Monoclinic Y4AlN5 from first principles

This crystal was modelled from Sc4AlN5 (C2/m; itself made from ScN by substitution) by replacing Sc by Y.

We optimised the atoms and lattice with plane-wave PBE in VASP, keeping the symmetry. We then ran MS2 (GPAW) on the result. For comparison we relaxed it with the machine-learned potential MACE-MPA-0.

Computing times, on virtual CPUs of a shared server
Method | k-points | One run
PBE (VASP) | 10×10×10 | not given
MS2 (GPAW) | 10×10×10 | 86 min on 8 CPUs
MACE-MPA-0 | n/a | under 1 s on 1 CPU
One run is the wall time to compute the 10-atom cell from scratch, at fixed geometry with those k-points, plus any analysis of its bands, orbitals and charges, which differs between methods.

A machine-learned potential finds that this structure, once disturbed, distorts and gains at least 15 meV per atom.

The crystal is monoclinic, C2/m (No. 12), with a = 11.172 Å, b = 3.372 Å, c = 8.266 Å, β = 118.9°. Its sites are N 4i (0.6964, 0, 0.289), 4i (0.9094, 0, 0.090), 2d (0, 1/2, 1/2); Al 2b (0, 1/2, 0); Y 4i (0.0981, 0, 0.391), 4i (0.2978, 0, 0.195). Y has 6 N at 2.36 to 2.53 Å; Al has 6 N at 2.27 to 2.34 Å.

At 0 K, MACE-MPA-0 finds it unstable, with imaginary vibration at the zone centre (down to 165i cm⁻¹).

Property | Method and value
Band gap (eV) | PBE gives 0.44, MS2 gives 0.69
Formation energy (eV/atom) | PBE gives −1.457, MACE-MPA-0 gives −1.465
Volume per atom (Å³) | PBE gives 13.64, MACE-MPA-0 gives 13.63
Bulk modulus (GPa) | MACE-MPA-0 gives 163
Harmonic-mean electron mass (m_e) | PBE gives 0.238
Harmonic-mean hole mass (m_e) | PBE gives 0.41

In PBE the gap is indirect; the valence edge is mainly N p; the conduction edge is mainly Y d.